In5PAs4 (Cm)

The starting structure is that of InAs (F-43m), with 1/5 of the As replaced by P in one ordered arrangement.

The geometry is from PBE (VASP, 520 eV cutoff) under symmetry constraints. Single-point runs followed with LAK (VASP). Values from the machine-learned potential SevenNet-l3i5 follow a separate relaxation.

Computing times, on virtual CPUs of a shared server
Method | k-points | One run
PBE (VASP) | 7×7×7 | 3.4 min on 8 CPUs
LAK (VASP) | 7×7×7 | 7.8 min on 16 CPUs
SevenNet-l3i5 | n/a | under 1 s on 1 CPU
One run is the wall time to compute the 10-atom cell from scratch, at fixed geometry with those k-points, plus any analysis of its bands, orbitals and charges, which differs between methods.

The formation energy's elemental references include orthorhombic P.

The crystal is monoclinic (Cm). Its primitive cell in JSON:
{"lattice_angstrom": [[0.0, -4.3438, 0.0], [-7.201, 2.1719, 0.002], [-1.9613, 2.1719, -9.255]], "species": ["P", "As", "As", "As", "As", "In", "In", "In", "In", "In"], "fractional": [[0.6008, 0.8007, 0.4008], [0.0012, 0.9983, 0.004], [0.1983, 0.6008, 0.7957], [0.8014, 0.4013, 0.2015], [0.3984, 0.1989, 0.5979], [0.6013, 0.0451, 0.1575], [0.1957, 0.8492, 0.5422], [0.7988, 0.6492, 0.9485], [0.4054, 0.46, 0.3509], [0.9988, 0.2465, 0.751]]}

At 0 K, SevenNet-l3i5 finds no imaginary vibration in a supercell of 80 atoms.

Method | Band gap (eV) | Formation energy (eV/atom) | Volume per atom (Å³) | Bulk modulus (GPa)
PBE | 0.00 | −0.238 | 28.95 | n/a
SevenNet-l3i5 | n/a | −0.236 | 29.02 | 50
LAK | 0.50 | n/a | n/a | n/a

It has no band gap in PBE.

The measured band gap is 0.564 eV at 0 K (Wei, 2011; on samples of about this composition whose sites are disordered), while PBE gives 0.00 eV.